Orthorhombic PbSnCl4 from first principles

The starting structure is that of SnCl2 (Pnma), with half of the Sn replaced by Pb in one ordered arrangement.

How was it computed?
We optimised the atoms and lattice with plane-wave PBE in our DFT code, keeping the symmetry. We then ran the hybrid HSEsol (our DFT code) on the result. For comparison we relaxed it with the machine-learned potential PET-OMat-S.

Computing times, on virtual CPUs of a shared Intel Xeon (Granite Rapids) server
Method | k-points | One run
PBE (our DFT code) | 6×3×3 | 97 s on 1 CPU
r2SCAN+rVV10 (our DFT code) | 6×3×3 | 81 s on 1 CPU
revTPSS (VASP) | 6×3×3 | not given
HSEsol (our DFT code) | 3×2×2 | 4.1 min on 2 CPUs
PET-OMat-S | n/a | under 1 s on 1 CPU
One run is the wall time to compute the 12-atom cell from scratch, at fixed geometry with those k-points, plus any analysis of its bands, orbitals and charges, which differs between methods.

Spin-orbit coupling is left out of the properties listed below, though the crystal holds Pb.

Where are the atoms?
{"space_group": "Pmn21 (No. 31)", "abc_angstrom": [4.463, 7.929, 9.752], "angles": [90, 90, 90], "sites": [["Cl", "2a", 0, 0.756, 0.6461], ["Cl", "2a", 0, 0.3884, 0.4121], ["Cl", "2a", 0, 0.262, 0.8518], ["Cl", "2a", 0, 0.8981, 0.0823], ["Sn", "2a", 0, 0.9694, 0.4386], ["Pb", "2a", 0, 0.4947, 0.0691]]}

What does the calculation predict?
Property | Method and value
Band gap (eV) | PBE gives 3.21, HSEsol gives 4.00
Formation energy (eV/atom) | PBE gives −1.121, PET-OMat-S gives −1.267
Volume per atom (Å³) | PBE gives 28.75, PET-OMat-S gives 28.85
Harmonic-mean electron mass (m_e) | PBE gives 0.855
Mean electronic permittivity | PBE gives 4.52

In PBE the gap is indirect; the valence edge is mainly Cl p and Sn s; the conduction edge is mainly Sn p and Pb p. r2SCAN+rVV10 in our DFT code disagrees on the volume per atom, giving 25.75 Å³. Local-orbital RPBE in the program SIESTA has no result, as it relaxes the crystal to another structure.

What is known of its stability?
At 0 K, PBE finds it unstable, with imaginary vibration at the zone centre (down to 25i cm⁻¹).